Relaxed structures: PtNiSi2

The Ni and Pt atoms of PtNiSi2 were arranged in different patterns on the sites that they share. All patterns used one cell of 16 atoms with 8 of these sites, and the atoms and the lattice relaxed.

PtNiSi2 (Pmn21), Pm order with 100% unlike pairs, relaxed in PBE:
{"group": "Pmn2_1", "cell": {"a": 3.516, "b": 5.409, "c": 5.843}, "sites": [["Ni", "2a", 0, 0.7484, 0.0557], ["Pt", "2a", 0, 0.2441, 0.9365], ["Si", "2a", 0, 0.0769, 0.3368], ["Si", "2a", 0, 0.5732, 0.6709]]}

PtNiSi2 (P21/m), Pm order with 50% unlike pairs, relaxed in PBE:
{"group": "P2_1/m", "cell": {"a": 5.351, "b": 3.506, "c": 5.902, "beta": 90.34}, "sites": [["Ni", "2e", 0.4951, 0.25, 0.191], ["Pt", "2e", 0.0016, 0.75, 0.6989], ["Si", "2e", 0.2017, 0.75, 0.0813], ["Si", "2e", 0.3386, 0.25, 0.5824]]}

PtNiSi2 (Cc), relaxed in PBE:
{"group": "Cc", "cell": {"a": 6.978, "b": 10.823, "c": 6.795, "beta": 120.21}, "sites": [["Ni", "4a", 0.0981, 0.1249, 0.4415], ["Ni", "4a", 0.1605, 0.3707, 0.5614], ["Pt", "4a", 0.0941, 0.3776, 0.9442], ["Pt", "4a", 0.1467, 0.1215, 0.0564], ["Si", "4a", 0.2858, 0.4695, 0.3329], ["Si", "4a", 0.2977, 0.0445, 0.8256], ["Si", "4a", 0.4526, 0.2164, 0.6828], ["Si", "4a", 0.4645, 0.2849, 0.1553]]}
